Relaxed structures: Cd2HgZnSe4

One point defect at a time was put into Cd2HgZnSe4: Zn vacancy; Cd vacancy. The perfect cell has 32 atoms. Its lattice was held, and the atoms relaxed.

Cd2HgZnSe4 (P-4m2), relaxed in mBEEF (VASP):
{"group": "P-4m2", "cell": {"a": 4.246, "c": 12.26}, "sites": [["Cd", "2e", 0, 0, 0.2606], ["Hg", "1b", 0.5, 0.5, 0], ["Se", "2g", 0, 0.5, 0.3913], ["Se", "2g", 0, 0.5, 0.8693], ["Zn", "1c", 0.5, 0.5, 0.5]]}

A neutral Zn vacancy in Cd2HgZnSe4 (P-4m2), 32-atom cell, relaxed in r2SCAN (our DFT code):
{"group": "I-4m2", "cell": {"a": 8.49, "c": 24.314}, "sites": [["Cd", "16j", 0.2427, 0.2488, 0.3662], ["Hg", "2a", 0, 0, 0], ["Hg", "2b", 0, 0, 0.5], ["Hg", "4f", 0, 0.5, 0.0006], ["Se", "8i", 0, 0.2496, 0.0672], ["Se", "8i", 0, 0.2497, 0.8039], ["Se", "8i", 0, 0.2503, 0.5664], ["Se", "8i", 0, 0.2532, 0.3002], ["Zn", "2d", 0, 0.5, 0.75], ["Zn", "4e", 0, 0, 0.2539]]}

A neutral Zn vacancy in Cd2HgZnSe4 (P-4m2), 32-atom cell, relaxed in PBEsol (our DFT code):
{"group": "I-4m2", "cell": {"a": 8.432, "c": 24.085}, "sites": [["Cd", "16j", 0.2414, 0.2492, 0.366], ["Hg", "2a", 0, 0, 0], ["Hg", "2b", 0, 0, 0.5], ["Hg", "4f", 0, 0.5, 0], ["Se", "8i", 0, 0.2491, 0.804], ["Se", "8i", 0, 0.2496, 0.5668], ["Se", "8i", 0, 0.2501, 0.0671], ["Se", "8i", 0, 0.2578, 0.2989], ["Zn", "2d", 0, 0.5, 0.75], ["Zn", "4e", 0, 0, 0.2546]]}

A neutral Zn vacancy in Cd2HgZnSe4 (P-4m2), 32-atom cell, relaxed in mBEEF (VASP):
{"group": "I-4m2", "cell": {"a": 8.492, "c": 24.519}, "sites": [["Cd", "16j", 0.2439, 0.2481, 0.3672], ["Hg", "2a", 0, 0, 0], ["Hg", "2b", 0, 0, 0.5], ["Hg", "4f", 0, 0.5, 0.0013], ["Se", "8i", 0, 0.249, 0.0662], ["Se", "8i", 0, 0.2496, 0.8044], ["Se", "8i", 0, 0.2505, 0.3025], ["Se", "8i", 0, 0.2511, 0.5648], ["Zn", "2d", 0, 0.5, 0.75], ["Zn", "4e", 0, 0, 0.2542]]}

A neutral Cd vacancy in Cd2HgZnSe4 (P-4m2), 32-atom cell, relaxed in r2SCAN (our DFT code):
{"group": "Imm2", "cell": {"a": 8.49, "b": 8.49, "c": 24.314}, "sites": [["Cd", "2a", 0, 0, 0.1303], ["Cd", "2a", 0, 0, 0.6323], ["Cd", "2a", 0, 0, 0.8701], ["Cd", "2b", 0, 0.5, 0.1317], ["Cd", "2b", 0, 0.5, 0.3652], ["Cd", "2b", 0, 0.5, 0.6312], ["Cd", "2b", 0, 0.5, 0.8723], ["Hg", "8e", 0.2498, 0.2342, 0.4962], ["Se", "4c", 0.2293, 0, 0.4273], ["Se", "4c", 0.247, 0.5, 0.4346], ["Se", "4c", 0.2486, 0.5, 0.1981], ["Se", "4c", 0.2491, 0, 0.1965], ["Se", "4d", 0, 0.234, 0.3088], ["Se", "4d", 0, 0.2493, 0.5657], ["Se", "4d", 0, 0.2514, 0.8044], ["Se", "4d", 0, 0.2517, 0.0646], ["Zn", "8e", 0.2411, 0.2481, 0.2533]]}

A neutral Cd vacancy in Cd2HgZnSe4 (P-4m2), 32-atom cell, relaxed in PBEsol (our DFT code):
{"group": "Imm2", "cell": {"a": 8.432, "b": 8.432, "c": 24.085}, "sites": [["Cd", "2a", 0, 0, 0.1315], ["Cd", "2a", 0, 0, 0.3645], ["Cd", "2a", 0, 0, 0.6311], ["Cd", "2a", 0, 0, 0.8733], ["Cd", "2b", 0, 0.5, 0.1296], ["Cd", "2b", 0, 0.5, 0.6326], ["Cd", "2b", 0, 0.5, 0.87], ["Hg", "8e", 0.2493, 0.2659, 0.4958], ["Se", "4c", 0.2257, 0.5, 0.4263], ["Se", "4c", 0.2464, 0, 0.4344], ["Se", "4c", 0.2481, 0, 0.1983], ["Se", "4c", 0.2487, 0.5, 0.1963], ["Se", "4d", 0, 0.2478, 0.0639], ["Se", "4d", 0, 0.2479, 0.8047], ["Se", "4d", 0, 0.251, 0.5656], ["Se", "4d", 0, 0.27, 0.3105], ["Zn", "8e", 0.24, 0.252, 0.2537]]}
